Tetragonal Ag2Hf2O5 from first principles

Ag2Hf2O5 was modelled from Na2Hf2O5 (P4/mmm) by replacing Na by Ag.

How was it computed?
Structure relaxed by PBE in the program Quantum ESPRESSO. Relaxed separately: the machine-learned potential MACE-MPA-0.

Computing times, on virtual CPUs of a shared server
Method | k-points | One run
PBE (Quantum ESPRESSO) | 9×9×4 | 2.3 min on 6 CPUs
revTPSS (VASP) | 9×9×4 | not given
MACE-MPA-0 | n/a | under 1 s on 1 CPU
One run is the wall time to compute the 9-atom cell from scratch, at fixed geometry with those k-points, plus any analysis of its bands, orbitals and charges, which differs between methods.

A machine-learned potential finds that this structure, once disturbed, distorts and gains at least 75 meV per atom.

Where are the atoms?
data_Ag2Hf2O5
_symmetry_space_group_name_H-M 'P4/mmm'
_symmetry_Int_Tables_number 123
_cell_length_a 3.997
_cell_length_b 3.997
_cell_length_c 8.3
_cell_angle_alpha 90
_cell_angle_beta 90
_cell_angle_gamma 90
loop_
_atom_site_label
_atom_site_fract_x
_atom_site_fract_y
_atom_site_fract_z
O1 0 0.5 0.2097
O2 0.5 0.5 0.5
Ag1 0 0 0
Ag2 0 0 0.5
Hf1 0.5 0.5 0.2599

What does the calculation predict?
Formation energy (eV/atom): PBE gives −2.096, MACE-MPA-0 gives −2.291
Volume per atom (Å³): PBE gives 14.73, MACE-MPA-0 gives 14.98

It has no band gap in PBE, and the states at the Fermi level are mainly O p and Ag d. Local-orbital LDA in the program SIESTA disagrees on the volume per atom, giving 13.53 Å³.

What is known of its stability?
At 0 K, MACE-MPA-0 finds it unstable against strain.